Tetragonal Cu4S from first principles

This crystal was modelled from Pd4S (P-421c) by replacing Pd by Cu.

Structure relaxed by PBEsol in our DFT code.

Computing times, on virtual CPUs of a shared AMD EPYC server
Method | k-points | One run
PBEsol (our DFT code) | 6×6×6 | 48 s on 1 CPU
mBEEF (VASP) | 6×6×6 | not given
r2SCAN (GPAW) | 6×6×6 | not given
HISS (our DFT code) | 4×4×3 | 54 s on 2 CPUs
HSE06 (VASP) | 4×4×3 | not given
One run is the wall time to compute the 10-atom cell from scratch, at fixed geometry with those k-points, plus any analysis of its bands, orbitals and charges, which differs between methods.

The cell's proportions changed by 22% as it relaxed. A machine-learned potential finds that this structure, once disturbed, distorts and gains at least 140 meV per atom. PBEsol: This metal's shear constants change too much with the k-mesh or smearing to give. The formation energy's elemental references include the S8 molecule. The density of states is a broadened average over interpolated bands, and can be 20% or more from the value at the Fermi level itself.

data_Cu4S
_symmetry_space_group_name_H-M 'P-421c'
_symmetry_Int_Tables_number 114
_cell_length_a 4.609
_cell_length_b 4.609
_cell_length_c 6.122
_cell_angle_alpha 90
_cell_angle_beta 90
_cell_angle_gamma 90
loop_
_atom_site_label
_atom_site_fract_x
_atom_site_fract_y
_atom_site_fract_z
S1 0 0 0
Cu1 0.1741 0.1956 0.3475

At 0 K, PBEsol finds it unstable against strain. r2SCAN in the program GPAW and the machine-learned potential SevenNet-l3i5 relax the crystal into a higher symmetry, or very nearly so. In PBEsol it is unstable against its elements.

Property | PBEsol
Formation energy (eV/atom) | 0.129
Volume per atom (Å³) | 13.00
Density of states within 0.4 eV of E_F (states/eV per atom) | 0.23

It has no band gap in PBEsol.